Relaxed structures: TaNb2N3

Films of TaNb2N3 with (010) faces were cut to different thicknesses. Each has the bulk's composition, and bare surfaces. Indices refer to the conventional cell of the ordered crystal (Amm2). On the hexagonal axes of the simpler crystal in which Nb and Ta aren't told apart, (010) is of the type {11-20}. The in-plane lattice was held at the bulk's, and all atoms relaxed.

TaNb2N3 (Amm2), relaxed in PBE:
{"group": "Amm2", "cell": {"a": 2.888, "b": 2.958, "c": 15.369}, "sites": [["N", "2a", 0, 0, 0.1112], ["N", "2a", 0, 0, 0.4431], ["N", "2a", 0, 0, 0.7791], ["Nb", "2b", 0.5, 0, 0.2223], ["Nb", "2b", 0.5, 0, 0.5559], ["Ta", "2b", 0.5, 0, 0.8885]]}

The (010) surface of TaNb2N3 (Amm2), 4.4 Å film, relaxed in PBE:
18
Lattice="15.3691 0 0 0 2.8883 0 0 0 15.9577" pbc="T T F"
N 0.767 0 6.646
N 5.86 0 6.631
N 10.992 0 6.617
Nb 4.392 1.444 6.578
Ta 9.519 1.444 6.591
Nb 14.635 1.444 6.592
N 3.373 0 7.979
N 8.533 0 7.979
N 13.647 0 7.979
Ta 1.692 1.444 7.979
Nb 6.8 1.444 7.979
Nb 11.946 1.444 7.979
N 0.767 0 9.311
N 5.86 0 9.327
N 10.992 0 9.34
Nb 4.392 1.444 9.379
Ta 9.519 1.444 9.366
Nb 14.635 1.444 9.366

The (010) surface of TaNb2N3 (Amm2), 5.9 Å film, relaxed in PBE:
24
Lattice="15.3691 0 0 0 2.8883 0 0 0 17.4365" pbc="T T F"
N 5.843 0 6.642
Nb 4.381 1.444 6.578
Ta 9.538 1.444 6.614
Nb 14.629 1.444 6.626
N 0.744 0 6.686
N 10.994 0 6.657
N 3.383 0 7.91
N 8.552 0 7.935
Nb 6.819 1.444 7.924
N 13.66 0 7.959
Ta 1.707 1.444 7.951
Nb 11.965 1.444 7.968
N 0.867 0 9.501
N 5.976 0 9.478
N 11.068 0 9.527
Nb 4.281 1.444 9.468
Ta 9.392 1.444 9.485
Nb 14.503 1.444 9.512
N 3.309 0 10.78
N 8.428 0 10.751
N 13.527 0 10.795
Ta 1.853 1.444 10.823
Nb 6.945 1.444 10.811
Nb 12.066 1.444 10.859

The (010) surface of TaNb2N3 (Amm2), 7.4 Å film, relaxed in PBE:
30
Lattice="15.3691 0 0 0 2.8883 0 0 0 18.9154" pbc="T T F"
N 10.966 0 6.643
Nb 4.38 1.444 6.582
Ta 9.511 1.444 6.6
Nb 14.633 1.444 6.598
N 0.746 0 6.684
N 5.836 0 6.666
N 13.652 0 7.948
Nb 11.958 1.444 7.948
N 3.385 0 7.951
N 8.548 0 7.963
Ta 1.713 1.444 7.963
Nb 6.826 1.444 7.956
N 0.901 0 9.458
N 6.009 0 9.458
N 11.118 0 9.458
Nb 4.281 1.444 9.458
Ta 9.411 1.444 9.458
Nb 14.509 1.444 9.458
N 3.385 0 10.965
N 8.548 0 10.952
N 13.652 0 10.968
Ta 1.713 1.444 10.952
Nb 6.826 1.444 10.96
Nb 11.958 1.444 10.967
N 0.746 0 12.231
N 5.836 0 12.249
N 10.966 0 12.273
Nb 4.38 1.444 12.333
Ta 9.511 1.444 12.315
Nb 14.633 1.444 12.318

The (010) surface of TaNb2N3 (Amm2), 8.9 Å film, relaxed in PBE:
36
Lattice="15.3691 0 0 0 2.8883 0 0 0 20.3942" pbc="T T F"
N 5.836 0 6.644
N 10.968 0 6.634
Nb 4.377 1.444 6.576
Ta 9.504 1.444 6.6
Nb 14.628 1.444 6.602
N 0.747 0 6.675
N 3.38 0 7.95
Nb 6.82 1.444 7.94
Nb 11.953 1.444 7.944
N 8.546 0 7.975
N 13.652 0 7.966
Ta 1.706 1.444 7.956
N 0.891 0 9.469
N 5.996 0 9.456
N 11.105 0 9.468
Nb 4.282 1.444 9.453
Ta 9.413 1.444 9.464
Nb 14.517 1.444 9.467
N 3.421 0 10.926
N 8.576 0 10.925
N 13.68 0 10.939
Ta 1.729 1.444 10.93
Nb 6.833 1.444 10.927
Nb 11.967 1.444 10.941
N 0.861 0 12.419
N 5.967 0 12.428
N 11.064 0 12.445
Ta 9.391 1.444 12.438
Nb 4.269 1.444 12.451
Nb 14.504 1.444 12.455
N 8.431 0 13.719
N 13.521 0 13.75
N 3.283 0 13.76
Ta 1.82 1.444 13.794
Nb 6.943 1.444 13.793
Nb 12.062 1.444 13.818
